Relaxed structures: KBiSe2

One point defect at a time was put into KBiSe2: Se vacancy (site 1 of 2); Se vacancy (site 2 of 2); Bi vacancy. The perfect cell has 28 atoms. Its lattice was held, and the atoms relaxed.

KBiSe2 (R3m), relaxed in r2SCAN (VASP):
{"group": "R3m", "cell": {"a": 4.259, "c": 23.537}, "sites": [["Bi", "3a", 0, 0, 0.1686], ["K", "3a", 0, 0, 0.0001], ["Se", "3a", 0, 0, 0.5727], ["Se", "3a", 0, 0, 0.7644]]}

KBiSe2 (R3m), relaxed in PBEsol (GPAW):
{"group": "R3m", "cell": {"a": 4.215, "c": 23.3}, "sites": [["Bi", "3a", 0, 0, 0.8314], ["K", "3a", 0, 0, 0.9999], ["Se", "3a", 0, 0, 0.2361], ["Se", "3a", 0, 0, 0.4268]]}

KBiSe2 (R3m), relaxed in vdW-DF2 (VASP):
{"group": "R3m", "cell": {"a": 4.406, "c": 23.988}, "sites": [["Bi", "3a", 0, 0, 0.1688], ["K", "3a", 0, 0, 0.9998], ["Se", "3a", 0, 0, 0.5742], ["Se", "3a", 0, 0, 0.763]]}

A neutral Se vacancy (site 1 of 2) in KBiSe2 (R3m), 28-atom cell, relaxed in r2SCAN (VASP):
{"group": "R3", "cell": {"a": 11.269, "c": 23.537}, "sites": [["Bi", "3a", 0, 0, 0.4544], ["Bi", "9b", 0.0559, 0.2404, 0.1223], ["Bi", "9b", 0.1612, 0.7122, 0.4535], ["K", "3a", 0, 0, 0.2852], ["K", "9b", 0.0533, 0.2471, 0.9546], ["K", "9b", 0.1429, 0.7139, 0.2843], ["Se", "3a", 0, 0, 0.0465], ["Se", "9b", 0.047, 0.2341, 0.7157], ["Se", "9b", 0.048, 0.2453, 0.525], ["Se", "9b", 0.1422, 0.71, 0.0523], ["Se", "9b", 0.1423, 0.7155, 0.8574]]}

A neutral Se vacancy (site 1 of 2) in KBiSe2 (R3m), 28-atom cell, relaxed in PBEsol (GPAW):
{"group": "R3", "cell": {"a": 11.151, "c": 23.3}, "sites": [["Bi", "3a", 0, 0, 0.545], ["Bi", "9b", 0.0449, 0.8253, 0.2126], ["Bi", "9b", 0.1467, 0.4265, 0.545], ["K", "3a", 0, 0, 0.7147], ["K", "9b", 0.0481, 0.8103, 0.3821], ["K", "9b", 0.141, 0.4213, 0.7126], ["Se", "3a", 0, 0, 0.9532], ["Se", "9b", 0.0427, 0.8072, 0.6145], ["Se", "9b", 0.0495, 0.8082, 0.8089], ["Se", "9b", 0.1378, 0.4215, 0.1413], ["Se", "9b", 0.1444, 0.4304, 0.9515]]}

A neutral Se vacancy (site 1 of 2) in KBiSe2 (R3m), 28-atom cell, relaxed in vdW-DF2 (VASP):
{"group": "R3", "cell": {"a": 11.658, "c": 23.988}, "sites": [["Bi", "3a", 0, 0, 0.4541], ["Bi", "9b", 0.056, 0.2406, 0.1226], ["Bi", "9b", 0.1609, 0.7123, 0.4538], ["K", "3a", 0, 0, 0.2845], ["K", "9b", 0.053, 0.2472, 0.9546], ["K", "9b", 0.1429, 0.7138, 0.2842], ["Se", "3a", 0, 0, 0.0442], ["Se", "9b", 0.0469, 0.2344, 0.7145], ["Se", "9b", 0.0483, 0.2458, 0.5267], ["Se", "9b", 0.1419, 0.7157, 0.8591], ["Se", "9b", 0.1436, 0.7114, 0.0508]]}

A neutral Se vacancy (site 2 of 2) in KBiSe2 (R3m), 28-atom cell, relaxed in r2SCAN (VASP):
{"group": "R3", "cell": {"a": 11.269, "c": 23.537}, "sites": [["Bi", "3a", 0, 0, 0.1683], ["Bi", "9b", 0.0454, 0.2186, 0.836], ["Bi", "9b", 0.1483, 0.721, 0.1676], ["K", "3a", 0, 0, 0.0042], ["K", "9b", 0.0473, 0.2467, 0.6656], ["K", "9b", 0.1447, 0.7128, 0.9997], ["Se", "3a", 0, 0, 0.5768], ["Se", "9b", 0.0442, 0.235, 0.2366], ["Se", "9b", 0.0481, 0.2392, 0.4319], ["Se", "9b", 0.1352, 0.7143, 0.7644], ["Se", "9b", 0.146, 0.713, 0.5738]]}

A neutral Se vacancy (site 2 of 2) in KBiSe2 (R3m), 28-atom cell, relaxed in PBEsol (GPAW):
{"group": "R3", "cell": {"a": 11.151, "c": 23.3}, "sites": [["Bi", "3a", 0, 0, 0.8324], ["Bi", "9b", 0.0523, 0.813, 0.4984], ["Bi", "9b", 0.1574, 0.446, 0.8311], ["K", "3a", 0, 0, 0.9967], ["K", "9b", 0.0459, 0.8112, 0.6667], ["K", "9b", 0.1351, 0.4214, 0.001], ["Se", "3a", 0, 0, 0.4235], ["Se", "9b", 0.0466, 0.8108, 0.0923], ["Se", "9b", 0.049, 0.8037, 0.9025], ["Se", "9b", 0.1407, 0.4308, 0.4298], ["Se", "9b", 0.1415, 0.426, 0.2351]]}

A neutral Se vacancy (site 2 of 2) in KBiSe2 (R3m), 28-atom cell, relaxed in vdW-DF2 (VASP):
{"group": "R3", "cell": {"a": 11.658, "c": 23.988}, "sites": [["Bi", "3a", 0, 0, 0.1687], ["Bi", "9b", 0.0453, 0.2193, 0.8359], ["Bi", "9b", 0.1482, 0.721, 0.1678], ["K", "3a", 0, 0, 0.0037], ["K", "9b", 0.0476, 0.2476, 0.665], ["K", "9b", 0.1447, 0.7132, 0.9995], ["Se", "3a", 0, 0, 0.5794], ["Se", "9b", 0.0455, 0.2351, 0.2383], ["Se", "9b", 0.0482, 0.2396, 0.4303], ["Se", "9b", 0.1351, 0.7144, 0.763], ["Se", "9b", 0.1455, 0.7128, 0.5751]]}

A neutral Bi vacancy in KBiSe2 (R3m), 28-atom cell, relaxed in r2SCAN (VASP):
{"group": "R3", "cell": {"a": 11.269, "c": 23.537}, "sites": [["Bi", "9b", 0.0543, 0.2433, 0.4062], ["Bi", "9b", 0.1417, 0.7208, 0.7416], ["K", "3a", 0, 0, 0.5905], ["K", "9b", 0.047, 0.2361, 0.2365], ["K", "9b", 0.1463, 0.7072, 0.5689], ["Se", "3a", 0, 0, 0.1438], ["Se", "3a", 0, 0, 0.3366], ["Se", "9b", 0.0357, 0.2354, 0.0023], ["Se", "9b", 0.0491, 0.2463, 0.8075], ["Se", "9b", 0.1203, 0.7204, 0.3342], ["Se", "9b", 0.1397, 0.7052, 0.146]]}

A neutral Bi vacancy in KBiSe2 (R3m), 28-atom cell, relaxed in PBEsol (GPAW):
{"group": "R3", "cell": {"a": 11.151, "c": 23.3}, "sites": [["Bi", "9b", 0.0502, 0.8049, 0.9249], ["Bi", "9b", 0.1431, 0.4252, 0.2595], ["K", "3a", 0, 0, 0.4044], ["K", "9b", 0.0419, 0.8137, 0.0977], ["K", "9b", 0.1384, 0.4334, 0.4313], ["Se", "3a", 0, 0, 0.663], ["Se", "3a", 0, 0, 0.8563], ["Se", "9b", 0.0406, 0.8097, 0.5192], ["Se", "9b", 0.0573, 0.6087, 0.0016], ["Se", "9b", 0.1357, 0.432, 0.6635], ["Se", "9b", 0.1439, 0.4306, 0.8608]]}

A neutral Bi vacancy in KBiSe2 (R3m), 28-atom cell, relaxed in vdW-DF2 (VASP):
{"group": "R3", "cell": {"a": 11.658, "c": 23.988}, "sites": [["Bi", "9b", 0.0546, 0.2441, 0.4073], ["Bi", "9b", 0.1418, 0.7208, 0.7413], ["K", "3a", 0, 0, 0.5876], ["K", "9b", 0.0441, 0.2356, 0.236], ["K", "9b", 0.1467, 0.7094, 0.5693], ["Se", "3a", 0, 0, 0.1453], ["Se", "3a", 0, 0, 0.3351], ["Se", "9b", 0.0384, 0.236, 0.0008], ["Se", "9b", 0.0488, 0.2403, 0.8088], ["Se", "9b", 0.1245, 0.7206, 0.3326], ["Se", "9b", 0.1406, 0.7073, 0.1481]]}
